Relaxed structures: Al4P2AsSb

One point defect at a time was put into Al4P2AsSb: Al vacancy (next to 2 P and 2 Sb); As vacancy; Al-on-Sb antisite. The perfect cell has 32 atoms. Its lattice was held, and the atoms relaxed.

A neutral Al vacancy (next to 2 P and 2 Sb) in Al4P2AsSb (Amm2), 32-atom cell, relaxed in r2SCAN:
{"group": "Imm2", "cell": {"a": 8.064, "b": 16.116, "c": 11.409}, "sites": [["Al", "2a", 0, 0, 0.0106], ["Al", "2a", 0, 0, 0.5061], ["Al", "2b", 0, 0.5, 0.4984], ["Al", "4d", 0, 0.2493, 0.4998], ["Al", "4d", 0, 0.2628, 0.0219], ["Al", "8e", 0.2425, 0.3783, 0.2383], ["Al", "8e", 0.2428, 0.1226, 0.2411], ["As", "4d", 0, 0.1241, 0.3728], ["As", "4d", 0, 0.3747, 0.3719], ["P", "4c", 0.2446, 0, 0.623], ["P", "4c", 0.2496, 0.5, 0.6202], ["P", "8e", 0.2447, 0.2492, 0.627], ["Sb", "4d", 0, 0.1343, 0.8775], ["Sb", "4d", 0, 0.4052, 0.8847]]}

A neutral Al vacancy (next to 2 P and 2 Sb) in Al4P2AsSb (Amm2), 32-atom cell, relaxed in PBEsol:
{"group": "Imm2", "cell": {"a": 8.05, "b": 16.091, "c": 11.382}, "sites": [["Al", "2a", 0, 0, 0.4984], ["Al", "2b", 0, 0.5, 0.0125], ["Al", "2b", 0, 0.5, 0.5067], ["Al", "4d", 0, 0.2385, 0.0226], ["Al", "4d", 0, 0.2506, 0.4995], ["Al", "8e", 0.2418, 0.1208, 0.2362], ["Al", "8e", 0.2453, 0.3772, 0.2426], ["As", "4d", 0, 0.1253, 0.3711], ["As", "4d", 0, 0.3761, 0.3729], ["P", "4c", 0.248, 0, 0.6216], ["P", "4c", 0.2481, 0, 0.117], ["P", "8e", 0.2437, 0.2504, 0.6274], ["Sb", "4d", 0, 0.0942, 0.8901], ["Sb", "4d", 0, 0.3667, 0.8762]]}

A neutral As vacancy in Al4P2AsSb (Amm2), 32-atom cell, spin-polarized, relaxed in r2SCAN:
{"group": "Imm2", "cell": {"a": 8.064, "b": 16.116, "c": 11.409}, "sites": [["Al", "4c", 0.202, 0, 0.2376], ["Al", "4c", 0.2372, 0.5, 0.2437], ["Al", "4d", 0, 0.1188, 0.5138], ["Al", "4d", 0, 0.1267, 0.0123], ["Al", "4d", 0, 0.3731, 0.5058], ["Al", "4d", 0, 0.3785, 0.0093], ["Al", "8e", 0.2372, 0.249, 0.241], ["As", "2b", 0, 0.5, 0.379], ["As", "4d", 0, 0.2438, 0.3784], ["P", "8e", 0.2453, 0.3761, 0.1266], ["P", "8e", 0.2479, 0.1256, 0.1241], ["Sb", "2a", 0, 0, 0.8742], ["Sb", "2b", 0, 0.5, 0.8608], ["Sb", "4d", 0, 0.251, 0.8714]]}

A neutral As vacancy in Al4P2AsSb (Amm2), 32-atom cell, spin-polarized, relaxed in PBEsol:
{"group": "Imm2", "cell": {"a": 8.05, "b": 16.091, "c": 11.382}, "sites": [["Al", "4c", 0.2042, 0, 0.2383], ["Al", "4c", 0.236, 0.5, 0.2434], ["Al", "4d", 0, 0.113, 0.511], ["Al", "4d", 0, 0.1264, 0.0127], ["Al", "4d", 0, 0.3724, 0.5064], ["Al", "4d", 0, 0.3784, 0.0094], ["Al", "8e", 0.2362, 0.2497, 0.2408], ["As", "2b", 0, 0.5, 0.3804], ["As", "4d", 0, 0.2421, 0.3799], ["P", "8e", 0.2456, 0.3765, 0.1258], ["P", "8e", 0.2479, 0.1256, 0.125], ["Sb", "2a", 0, 0, 0.8735], ["Sb", "2b", 0, 0.5, 0.8603], ["Sb", "4d", 0, 0.2508, 0.8711]]}

A neutral Al-on-Sb antisite in Al4P2AsSb (Amm2), 32-atom cell, spin-polarized, relaxed in r2SCAN:
{"group": "Imm2", "cell": {"a": 8.064, "b": 16.116, "c": 11.409}, "sites": [["Al", "2a", 0, 0, 0.8498], ["Al", "4c", 0.2376, 0.5, 0.2369], ["Al", "4c", 0.2455, 0, 0.2468], ["Al", "4d", 0, 0.1031, 0.0307], ["Al", "4d", 0, 0.1259, 0.5019], ["Al", "4d", 0, 0.365, 0.0096], ["Al", "4d", 0, 0.3768, 0.5022], ["Al", "8e", 0.2399, 0.2528, 0.2409], ["As", "2a", 0, 0, 0.3754], ["As", "2b", 0, 0.5, 0.373], ["As", "4d", 0, 0.2511, 0.3746], ["P", "8e", 0.2441, 0.3759, 0.6305], ["P", "8e", 0.2474, 0.3735, 0.1194], ["Sb", "2b", 0, 0.5, 0.8823], ["Sb", "4d", 0, 0.2289, 0.8756]]}

A neutral Al-on-Sb antisite in Al4P2AsSb (Amm2), 32-atom cell, spin-polarized, relaxed in PBEsol:
{"group": "Imm2", "cell": {"a": 8.05, "b": 16.091, "c": 11.382}, "sites": [["Al", "2a", 0, 0, 0.8494], ["Al", "4c", 0.2363, 0.5, 0.2356], ["Al", "4c", 0.2468, 0, 0.2466], ["Al", "4d", 0, 0.1009, 0.0322], ["Al", "4d", 0, 0.1257, 0.5017], ["Al", "4d", 0, 0.3637, 0.0087], ["Al", "4d", 0, 0.3764, 0.5024], ["Al", "8e", 0.2408, 0.2529, 0.241], ["As", "2a", 0, 0, 0.3745], ["As", "2b", 0, 0.5, 0.3733], ["As", "4d", 0, 0.2509, 0.3744], ["P", "8e", 0.243, 0.3757, 0.6307], ["P", "8e", 0.2476, 0.3736, 0.119], ["Sb", "2b", 0, 0.5, 0.8839], ["Sb", "4d", 0, 0.2266, 0.8764]]}
